Hexagonal ThPtPb from first principles

ThPtPb was modelled from ThCoSn (P-62m) by replacing Sn by Pb, then replacing Co by Pt.

We optimised the atoms and lattice with plane-wave r2SCAN in our DFT code, keeping the symmetry. We then ran AM05 (VASP) on the result. For comparison we relaxed it with PBEsol (our DFT code) and the machine-learned potential PET-OMat-S.

Computing times, on virtual CPUs of a shared Intel Xeon (Granite Rapids) server
Method | k-points | One run
r2SCAN (our DFT code) | 5×5×9 | 2.9 min on 1 CPU
r2SCAN (VASP) | 5×5×9 | not given
PBEsol (our DFT code) | 5×5×9 | 1.7 min on 1 CPU
AM05 (VASP) | 5×5×9 | not given
r2SCAN+rVV10 (our DFT code) | 5×5×9 | 1.8 min on 1 CPU
PET-OMat-S | n/a | under 1 s on 1 CPU
One run is the wall time to compute the 9-atom cell from scratch, at fixed geometry with those k-points, plus any analysis of its bands, orbitals and charges, which differs between methods.

The density of states is a broadened average over interpolated bands, and can be 20% or more from the value at the Fermi level itself.

The crystal is hexagonal (P-62m). Its primitive cell in JSON:
{"lattice_angstrom": [[7.6516, 0.0, 0.0], [-3.8258, 6.6265, 0.0], [0.0, 0.0, 4.3675]], "species": ["Pt", "Pt", "Pt", "Pb", "Pb", "Pb", "Th", "Th", "Th"], "fractional": [[0.3333, 0.6667, 0.0], [0.0, 0.0, 0.5], [0.6667, 0.3333, 0.0], [0.7395, 0.7395, 0.0], [0.0, 0.2605, 0.0], [0.2605, 0.0, 0.0], [0.0, 0.5977, 0.5], [0.4023, 0.4023, 0.5], [0.5977, 0.0, 0.5]]}

Property | r2SCAN | PBEsol | PET-OMat-S | AM05
Formation energy (eV/atom) | −0.858 | −0.745 | −0.769 | n/a
Volume per atom (Å³) | 24.60 | 23.89 | 24.87 | n/a
Bulk modulus (GPa) | n/a | n/a | 107 | n/a
Density of states at E_F (states/eV per atom) | 0.54 | 0.70 | n/a | 0.67

It has no band gap in r2SCAN.

At 0 K, PET-OMat-S finds no imaginary vibration in a supercell of 18 atoms.